Relaxed structures: HfTiNiSi2

In HfTiNiSi2, one Hf atom in 5 was replaced by Sc, Zr or Nb. All runs used one cell of 25 atoms, in which the atoms and the lattice relaxed.

HfTiNiSi2 (I-4m2), relaxed in vdW-DF2 (VASP):
{"group": "I-4m2", "cell": {"a": 3.888, "c": 10.736}, "sites": [["Hf", "2a", 0, 0, 0], ["Ni", "2d", 0, 0.5, 0.75], ["Si", "4e", 0, 0, 0.3918], ["Ti", "2c", 0, 0.5, 0.25]]}

HfTiNiSi2 (I-4m2), relaxed in PBE0-1/3 (our DFT code):
{"group": "I-4m2", "cell": {"a": 3.805, "c": 10.462}, "sites": [["Hf", "2a", 0, 0, 0], ["Ni", "2d", 0, 0.5, 0.75], ["Si", "4e", 0, 0, 0.3905], ["Ti", "2c", 0, 0.5, 0.25]]}

HfTiNiSi2 (I-4m2), relaxed in HSE06 (our DFT code):
{"group": "I-4m2", "cell": {"a": 3.812, "c": 10.488}, "sites": [["Hf", "2a", 0, 0, 0], ["Ni", "2d", 0, 0.5, 0.75], ["Si", "4e", 0, 0, 0.3906], ["Ti", "2c", 0, 0.5, 0.25]]}

Sc substituting for Hf in HfTiNiSi2 (I-4m2), 1 in 5, relaxed in r2SCAN (our DFT code):
{"group": "I-4", "cell": {"a": 8.517, "c": 10.55}, "sites": [["Hf", "8g", 0.1008, 0.7008, 0.4995], ["Ni", "2d", 0, 0.5, 0.75], ["Ni", "8g", 0.0996, 0.199, 0.2482], ["Sc", "2a", 0, 0, 0], ["Si", "4e", 0, 0, 0.391], ["Si", "8g", 0.1, 0.6976, 0.8915], ["Si", "8g", 0.1023, 0.6978, 0.1086], ["Ti", "2c", 0, 0.5, 0.25], ["Ti", "8g", 0.0999, 0.2, 0.7511]]}

Sc substituting for Hf in HfTiNiSi2 (I-4m2), 1 in 5, relaxed in PBEsol (our DFT code):
{"group": "I-4", "cell": {"a": 8.457, "c": 10.531}, "sites": [["Hf", "8g", 0.1008, 0.7006, 0.4992], ["Ni", "2d", 0, 0.5, 0.75], ["Ni", "8g", 0.0997, 0.1992, 0.248], ["Sc", "2a", 0, 0, 0], ["Si", "4e", 0, 0, 0.391], ["Si", "8g", 0.1, 0.6976, 0.8915], ["Si", "8g", 0.1023, 0.6979, 0.1086], ["Ti", "2c", 0, 0.5, 0.25], ["Ti", "8g", 0.0999, 0.2, 0.751]]}

Sc substituting for Hf in HfTiNiSi2 (I-4m2), 1 in 5, relaxed in vdW-DF2 (VASP):
{"group": "I-4", "cell": {"a": 8.705, "c": 10.763}, "sites": [["Hf", "8g", 0.1009, 0.7013, 0.4989], ["Ni", "2d", 0, 0.5, 0.75], ["Ni", "8g", 0.0992, 0.1982, 0.2455], ["Sc", "2a", 0, 0, 0], ["Si", "4e", 0, 0, 0.391], ["Si", "8g", 0.0993, 0.6976, 0.8926], ["Si", "8g", 0.1033, 0.6977, 0.1086], ["Ti", "2c", 0, 0.5, 0.25], ["Ti", "8g", 0.1, 0.201, 0.7506]]}

Sc substituting for Hf in HfTiNiSi2 (I-4m2), 1 in 5, relaxed in r2SCAN+rVV10 (our DFT code):
{"group": "I-4", "cell": {"a": 8.494, "c": 10.533}, "sites": [["Hf", "8g", 0.1009, 0.7008, 0.4994], ["Ni", "2d", 0, 0.5, 0.75], ["Ni", "8g", 0.0996, 0.199, 0.2481], ["Sc", "2a", 0, 0, 0], ["Si", "4e", 0, 0, 0.391], ["Si", "8g", 0.1, 0.6976, 0.8916], ["Si", "8g", 0.1023, 0.6979, 0.1085], ["Ti", "2c", 0, 0.5, 0.25], ["Ti", "8g", 0.0999, 0.2, 0.7511]]}

Sc substituting for Hf in HfTiNiSi2 (I-4m2), 1 in 5, relaxed in HSE06 (our DFT code):
{"group": "I-4", "cell": {"a": 8.534, "c": 10.515}, "sites": [["Hf", "8g", 0.1013, 0.7001, 0.4994], ["Ni", "2d", 0, 0.5, 0.75], ["Ni", "8g", 0.099, 0.1994, 0.2469], ["Sc", "2a", 0, 0, 0], ["Si", "4e", 0, 0, 0.3903], ["Si", "8g", 0.1004, 0.6975, 0.8908], ["Si", "8g", 0.1029, 0.6974, 0.1092], ["Ti", "2c", 0, 0.5, 0.25], ["Ti", "8g", 0.0996, 0.1998, 0.7514]]}

Zr substituting for Hf in HfTiNiSi2 (I-4m2), 1 in 5, relaxed in r2SCAN (our DFT code):
{"group": "I-4", "cell": {"a": 8.512, "c": 10.542}, "sites": [["Hf", "8g", 0.1003, 0.7006, 0.5004], ["Ni", "2d", 0, 0.5, 0.75], ["Ni", "8g", 0.1003, 0.2002, 0.2549], ["Si", "4e", 0, 0, 0.3917], ["Si", "8g", 0.0983, 0.7007, 0.1086], ["Si", "8g", 0.0993, 0.7006, 0.891], ["Ti", "2c", 0, 0.5, 0.25], ["Ti", "8g", 0.1006, 0.2001, 0.749], ["Zr", "2a", 0, 0, 0]]}

Zr substituting for Hf in HfTiNiSi2 (I-4m2), 1 in 5, relaxed in PBEsol (our DFT code):
{"group": "I-4", "cell": {"a": 8.454, "c": 10.52}, "sites": [["Hf", "8g", 0.1005, 0.7002, 0.5002], ["Ni", "2d", 0, 0.5, 0.75], ["Ni", "8g", 0.1004, 0.2001, 0.2537], ["Si", "4e", 0, 0, 0.3916], ["Si", "8g", 0.0983, 0.7008, 0.1088], ["Si", "8g", 0.0994, 0.7007, 0.8912], ["Ti", "2c", 0, 0.5, 0.25], ["Ti", "8g", 0.1005, 0.2002, 0.749], ["Zr", "2a", 0, 0, 0]]}

Zr substituting for Hf in HfTiNiSi2 (I-4m2), 1 in 5, relaxed in vdW-DF2 (VASP):
{"group": "I-4", "cell": {"a": 8.666, "c": 10.874}, "sites": [["Hf", "8g", 0.0968, 0.6999, 0.5051], ["Ni", "2d", 0, 0.5, 0.75], ["Ni", "8g", 0.104, 0.2035, 0.2748], ["Si", "4e", 0, 0, 0.3947], ["Si", "8g", 0.0889, 0.7047, 0.1056], ["Si", "8g", 0.1, 0.7019, 0.8891], ["Ti", "2c", 0, 0.5, 0.25], ["Ti", "8g", 0.1015, 0.1954, 0.749], ["Zr", "2a", 0, 0, 0]]}

Zr substituting for Hf in HfTiNiSi2 (I-4m2), 1 in 5, relaxed in r2SCAN+rVV10 (our DFT code):
{"group": "I-4", "cell": {"a": 8.489, "c": 10.524}, "sites": [["Hf", "8g", 0.1002, 0.7007, 0.5006], ["Ni", "2d", 0, 0.5, 0.75], ["Ni", "8g", 0.1004, 0.2002, 0.2554], ["Si", "4e", 0, 0, 0.3918], ["Si", "8g", 0.098, 0.7008, 0.1085], ["Si", "8g", 0.0993, 0.7007, 0.891], ["Ti", "2c", 0, 0.5, 0.25], ["Ti", "8g", 0.1006, 0.2, 0.7489], ["Zr", "2a", 0, 0, 0]]}

Zr substituting for Hf in HfTiNiSi2 (I-4m2), 1 in 5, relaxed in PBE0-1/3 (our DFT code):
{"group": "I-4", "cell": {"a": 8.482, "c": 10.593}, "sites": [["Hf", "8g", 0.1007, 0.705, 0.5024], ["Ni", "2d", 0, 0.5, 0.75], ["Ni", "8g", 0.0993, 0.2039, 0.2772], ["Si", "4e", 0, 0, 0.3934], ["Si", "8g", 0.0906, 0.7071, 0.1076], ["Si", "8g", 0.0982, 0.7067, 0.8884], ["Ti", "2c", 0, 0.5, 0.25], ["Ti", "8g", 0.1026, 0.198, 0.7461], ["Zr", "2a", 0, 0, 0]]}

Zr substituting for Hf in HfTiNiSi2 (I-4m2), 1 in 5, relaxed in HSE06 (our DFT code):
{"group": "I-4", "cell": {"a": 8.496, "c": 10.613}, "sites": [["Hf", "8g", 0.1013, 0.7038, 0.5014], ["Ni", "2d", 0, 0.5, 0.75], ["Ni", "8g", 0.1009, 0.2031, 0.2741], ["Si", "4e", 0, 0, 0.3934], ["Si", "8g", 0.0904, 0.7054, 0.1074], ["Si", "8g", 0.0986, 0.7055, 0.8887], ["Ti", "2c", 0, 0.5, 0.25], ["Ti", "8g", 0.1023, 0.198, 0.7472], ["Zr", "2a", 0, 0, 0]]}

Nb substituting for Hf in HfTiNiSi2 (I-4m2), 1 in 5, relaxed in r2SCAN (our DFT code):
{"group": "I-4", "cell": {"a": 8.3, "c": 10.985}, "sites": [["Hf", "8g", 0.0986, 0.6963, 0.5046], ["Nb", "2a", 0, 0, 0], ["Ni", "2d", 0, 0.5, 0.75], ["Ni", "8g", 0.107, 0.2078, 0.2876], ["Si", "4e", 0, 0, 0.3978], ["Si", "8g", 0.0761, 0.7146, 0.1046], ["Si", "8g", 0.103, 0.7164, 0.8905], ["Ti", "2c", 0, 0.5, 0.25], ["Ti", "8g", 0.1015, 0.1945, 0.7473]]}

Nb substituting for Hf in HfTiNiSi2 (I-4m2), 1 in 5, relaxed in PBEsol (our DFT code):
{"group": "I-4", "cell": {"a": 8.207, "c": 11.054}, "sites": [["Hf", "8g", 0.0979, 0.6959, 0.508], ["Nb", "2a", 0, 0, 0], ["Ni", "2d", 0, 0.5, 0.75], ["Ni", "8g", 0.1077, 0.2087, 0.2893], ["Si", "4e", 0, 0, 0.3986], ["Si", "8g", 0.072, 0.7165, 0.1047], ["Si", "8g", 0.1062, 0.7201, 0.8908], ["Ti", "2c", 0, 0.5, 0.25], ["Ti", "8g", 0.1006, 0.1938, 0.7477]]}

Nb substituting for Hf in HfTiNiSi2 (I-4m2), 1 in 5, relaxed in vdW-DF2 (VASP):
{"group": "I-4", "cell": {"a": 8.479, "c": 11.283}, "sites": [["Hf", "8g", 0.1017, 0.6964, 0.505], ["Nb", "2a", 0, 0, 0], ["Ni", "2d", 0, 0.5, 0.75], ["Ni", "8g", 0.1075, 0.2095, 0.295], ["Si", "4e", 0, 0, 0.399], ["Si", "8g", 0.072, 0.7155, 0.104], ["Si", "8g", 0.1044, 0.7142, 0.8904], ["Ti", "2c", 0, 0.5, 0.25], ["Ti", "8g", 0.1007, 0.1933, 0.7484]]}

Nb substituting for Hf in HfTiNiSi2 (I-4m2), 1 in 5, relaxed in r2SCAN+rVV10 (our DFT code):
{"group": "I-4", "cell": {"a": 8.277, "c": 10.965}, "sites": [["Hf", "8g", 0.0988, 0.6967, 0.5046], ["Nb", "2a", 0, 0, 0], ["Ni", "2d", 0, 0.5, 0.75], ["Ni", "8g", 0.107, 0.208, 0.2875], ["Si", "4e", 0, 0, 0.3978], ["Si", "8g", 0.0758, 0.7147, 0.1046], ["Si", "8g", 0.103, 0.7165, 0.8905], ["Ti", "2c", 0, 0.5, 0.25], ["Ti", "8g", 0.1015, 0.1945, 0.7472]]}

Nb substituting for Hf in HfTiNiSi2 (I-4m2), 1 in 5, relaxed in HSE06 (our DFT code):
{"group": "I-4", "cell": {"a": 8.325, "c": 10.926}, "sites": [["Hf", "8g", 0.1028, 0.7001, 0.5023], ["Nb", "2a", 0, 0, 0], ["Ni", "2d", 0, 0.5, 0.75], ["Ni", "8g", 0.1055, 0.2095, 0.2897], ["Si", "4e", 0, 0, 0.3973], ["Si", "8g", 0.0731, 0.7174, 0.1068], ["Si", "8g", 0.1013, 0.7215, 0.8898], ["Ti", "2c", 0, 0.5, 0.25], ["Ti", "8g", 0.1029, 0.1966, 0.7452]]}
